Relaxed structures: Ti4Ru5Ga

In Ti4Ru5Ga, one Ga atom in 4 was replaced by Al, Si or Pb. All runs used one cell of 40 atoms, in which the atoms and the lattice relaxed.

Ti4Ru5Ga (P4/mmm), relaxed in HSE06:
{"group": "P4/mmm", "cell": {"a": 3.052, "c": 15.115}, "sites": [["Ga", "1b", 0, 0, 0.5], ["Ru", "1c", 0.5, 0.5, 0], ["Ru", "2h", 0.5, 0.5, 0.2005], ["Ru", "2h", 0.5, 0.5, 0.4006], ["Ti", "2g", 0, 0, 0.1021], ["Ti", "2g", 0, 0, 0.306]]}

Al substituting for Ga in Ti4Ru5Ga (P4/mmm), 1 in 4, relaxed in r2SCAN:
{"group": "I4/mmm", "cell": {"a": 6.126, "c": 30.325}, "sites": [["Al", "2a", 0, 0, 0], ["Ga", "2b", 0, 0, 0.5], ["Ga", "4c", 0, 0.5, 0], ["Ru", "8f", 0.25, 0.25, 0.25], ["Ru", "16m", 0.2496, 0.2496, 0.0494], ["Ru", "16m", 0.2499, 0.2499, 0.3504], ["Ti", "4e", 0, 0, 0.0971], ["Ti", "4e", 0, 0, 0.199], ["Ti", "4e", 0, 0, 0.3011], ["Ti", "4e", 0, 0, 0.4032], ["Ti", "8g", 0, 0.5, 0.0968], ["Ti", "8g", 0, 0.5, 0.1989]]}

Al substituting for Ga in Ti4Ru5Ga (P4/mmm), 1 in 4, relaxed in PBEsol:
{"group": "I4/mmm", "cell": {"a": 6.091, "c": 30.144}, "sites": [["Al", "2a", 0, 0, 0], ["Ga", "2b", 0, 0, 0.5], ["Ga", "4c", 0, 0.5, 0], ["Ru", "8f", 0.25, 0.25, 0.25], ["Ru", "16m", 0.2497, 0.2497, 0.0496], ["Ru", "16m", 0.2499, 0.2499, 0.3504], ["Ti", "4e", 0, 0, 0.0972], ["Ti", "4e", 0, 0, 0.1991], ["Ti", "4e", 0, 0, 0.301], ["Ti", "4e", 0, 0, 0.403], ["Ti", "8g", 0, 0.5, 0.0969], ["Ti", "8g", 0, 0.5, 0.199]]}

Al substituting for Ga in Ti4Ru5Ga (P4/mmm), 1 in 4, relaxed in HSE06:
{"group": "I4/mmm", "cell": {"a": 6.101, "c": 30.237}, "sites": [["Al", "2a", 0, 0, 0], ["Ga", "2b", 0, 0, 0.5], ["Ga", "4c", 0, 0.5, 0], ["Ru", "8f", 0.25, 0.25, 0.25], ["Ru", "16m", 0.2495, 0.2495, 0.0497], ["Ru", "16m", 0.2499, 0.2499, 0.3502], ["Ti", "4e", 0, 0, 0.0972], ["Ti", "4e", 0, 0, 0.199], ["Ti", "4e", 0, 0, 0.301], ["Ti", "4e", 0, 0, 0.403], ["Ti", "8g", 0, 0.5, 0.0969], ["Ti", "8g", 0, 0.5, 0.1989]]}

Si substituting for Ga in Ti4Ru5Ga (P4/mmm), 1 in 4, relaxed in r2SCAN:
{"group": "I4/mmm", "cell": {"a": 6.122, "c": 30.258}, "sites": [["Ga", "2b", 0, 0, 0.5], ["Ga", "4c", 0, 0.5, 0], ["Ru", "8f", 0.25, 0.25, 0.25], ["Ru", "16m", 0.2461, 0.2461, 0.0486], ["Ru", "16m", 0.2497, 0.2497, 0.3508], ["Si", "2a", 0, 0, 0], ["Ti", "4e", 0, 0, 0.0969], ["Ti", "4e", 0, 0, 0.199], ["Ti", "4e", 0, 0, 0.3012], ["Ti", "4e", 0, 0, 0.4035], ["Ti", "8g", 0, 0.5, 0.0966], ["Ti", "8g", 0, 0.5, 0.1988]]}

Si substituting for Ga in Ti4Ru5Ga (P4/mmm), 1 in 4, relaxed in PBEsol:
{"group": "I4/mmm", "cell": {"a": 6.087, "c": 30.073}, "sites": [["Ga", "2b", 0, 0, 0.5], ["Ga", "4c", 0, 0.5, 0], ["Ru", "8f", 0.25, 0.25, 0.25], ["Ru", "16m", 0.2462, 0.2462, 0.0487], ["Ru", "16m", 0.2497, 0.2497, 0.3508], ["Si", "2a", 0, 0, 0], ["Ti", "4e", 0, 0, 0.0972], ["Ti", "4e", 0, 0, 0.1991], ["Ti", "4e", 0, 0, 0.3011], ["Ti", "4e", 0, 0, 0.4033], ["Ti", "8g", 0, 0.5, 0.0968], ["Ti", "8g", 0, 0.5, 0.1989]]}

Si substituting for Ga in Ti4Ru5Ga (P4/mmm), 1 in 4, relaxed in HSE06:
{"group": "I4/mmm", "cell": {"a": 6.096, "c": 30.181}, "sites": [["Ga", "2b", 0, 0, 0.5], ["Ga", "4c", 0, 0.5, 0], ["Ru", "8f", 0.25, 0.25, 0.25], ["Ru", "16m", 0.2461, 0.2461, 0.0489], ["Ru", "16m", 0.2497, 0.2497, 0.3507], ["Si", "2a", 0, 0, 0], ["Ti", "4e", 0, 0, 0.0969], ["Ti", "4e", 0, 0, 0.1989], ["Ti", "4e", 0, 0, 0.3012], ["Ti", "4e", 0, 0, 0.4034], ["Ti", "8g", 0, 0.5, 0.0967], ["Ti", "8g", 0, 0.5, 0.1989]]}

Pb substituting for Ga in Ti4Ru5Ga (P4/mmm), 1 in 4, relaxed in r2SCAN:
{"group": "I4/mmm", "cell": {"a": 6.153, "c": 30.559}, "sites": [["Ga", "2b", 0, 0, 0.5], ["Ga", "4c", 0, 0.5, 0], ["Pb", "2a", 0, 0, 0], ["Ru", "8f", 0.25, 0.25, 0.25], ["Ru", "16m", 0.2451, 0.2451, 0.4484], ["Ru", "16m", 0.2498, 0.2498, 0.1505], ["Ti", "4e", 0, 0, 0.0991], ["Ti", "4e", 0, 0, 0.1995], ["Ti", "4e", 0, 0, 0.3005], ["Ti", "4e", 0, 0, 0.4015], ["Ti", "8g", 0, 0.5, 0.0981], ["Ti", "8g", 0, 0.5, 0.1994]]}

Pb substituting for Ga in Ti4Ru5Ga (P4/mmm), 1 in 4, relaxed in PBEsol:
{"group": "I4/mmm", "cell": {"a": 6.117, "c": 30.37}, "sites": [["Ga", "2b", 0, 0, 0.5], ["Ga", "4c", 0, 0.5, 0], ["Pb", "2a", 0, 0, 0], ["Ru", "8f", 0.25, 0.25, 0.25], ["Ru", "16m", 0.245, 0.245, 0.4482], ["Ru", "16m", 0.2498, 0.2498, 0.1506], ["Ti", "4e", 0, 0, 0.0992], ["Ti", "4e", 0, 0, 0.1996], ["Ti", "4e", 0, 0, 0.3004], ["Ti", "4e", 0, 0, 0.4012], ["Ti", "8g", 0, 0.5, 0.0983], ["Ti", "8g", 0, 0.5, 0.1995]]}

Pb substituting for Ga in Ti4Ru5Ga (P4/mmm), 1 in 4, relaxed in HSE06:
{"group": "I4/mmm", "cell": {"a": 6.125, "c": 30.487}, "sites": [["Ga", "2b", 0, 0, 0.5], ["Ga", "4c", 0, 0.5, 0], ["Pb", "2a", 0, 0, 0], ["Ru", "8f", 0.25, 0.25, 0.25], ["Ru", "16m", 0.2457, 0.2457, 0.4482], ["Ru", "16m", 0.2498, 0.2498, 0.1507], ["Ti", "4e", 0, 0, 0.0991], ["Ti", "4e", 0, 0, 0.1996], ["Ti", "4e", 0, 0, 0.3005], ["Ti", "4e", 0, 0, 0.4015], ["Ti", "8g", 0, 0.5, 0.0983], ["Ti", "8g", 0, 0.5, 0.1994]]}
